Relaxed structures: Ta2NbC3

Films of Ta2NbC3 with (110) faces were cut to different thicknesses. Each has the bulk's composition, and bare surfaces. Indices refer to the conventional cell of the ordered crystal (I4/mmm). On the cubic axes of the simpler crystal in which Nb and Ta aren't told apart, (110) is of the type {100}. The in-plane lattice was held at the bulk's, and all atoms relaxed.

The (110) surface of Ta2NbC3 (I4/mmm), 4.5 Å film, relaxed in PBE (GPAW):
12
Lattice="7.093 -0.0002 0 -1.4099 4.2445 0 0 0 15.2377" pbc="T T F"
C 2.141 0.711 6.499
C -0.705 2.122 6.46
C 3.542 3.533 6.499
Nb 0 0 6.604
Ta 4.272 1.419 6.602
Ta 1.411 2.825 6.602
Ta 2.116 0.703 8.636
Nb -0.705 2.122 8.634
Ta 3.567 3.541 8.636
C 4.247 1.411 8.739
C 1.436 2.833 8.739
C 0 0 8.778

The (110) surface of Ta2NbC3 (I4/mmm), 6.7 Å film, relaxed in PBE (GPAW):
18
Lattice="7.093 -0.0002 0 -1.4099 4.2445 0 0 0 17.4755" pbc="T T F"
C 2.145 0.713 6.431
C -0.705 2.122 6.394
C 3.538 3.532 6.431
Nb 0 0 6.647
Ta 4.26 1.415 6.652
Ta 1.423 2.829 6.652
C 0 0 8.738
Ta 2.068 0.687 8.738
C 4.226 1.404 8.738
Nb -0.705 2.122 8.738
C 1.457 2.84 8.738
Ta 3.615 3.557 8.738
Nb 0 0 10.829
Ta 4.26 1.415 10.823
Ta 1.423 2.829 10.823
C 2.145 0.713 11.044
C 3.538 3.532 11.044
C -0.705 2.122 11.082

The (110) surface of Ta2NbC3 (I4/mmm), 9.0 Å film, relaxed in PBE (GPAW):
24
Lattice="7.093 -0.0002 0 -1.4099 4.2445 0 0 0 19.7132" pbc="T T F"
C -0.705 2.122 6.436
C 2.141 0.711 6.458
C 3.542 3.533 6.458
Nb 0 0 6.631
Ta 4.257 1.414 6.643
Ta 1.426 2.83 6.643
C 0 0 8.683
C 4.236 1.407 8.698
C 1.447 2.837 8.698
Ta 2.087 0.693 8.801
Nb -0.705 2.122 8.808
Ta 3.596 3.551 8.801
Nb 0 0 10.905
Ta 4.301 1.429 10.912
Ta 1.382 2.816 10.912
C 2.152 0.715 11.015
C -0.705 2.122 11.03
C 3.531 3.529 11.015
Ta 2.13 0.708 13.071
Nb -0.705 2.122 13.082
Ta 3.553 3.536 13.071
C 0 0 13.277
C 4.247 1.411 13.255
C 1.436 2.833 13.255
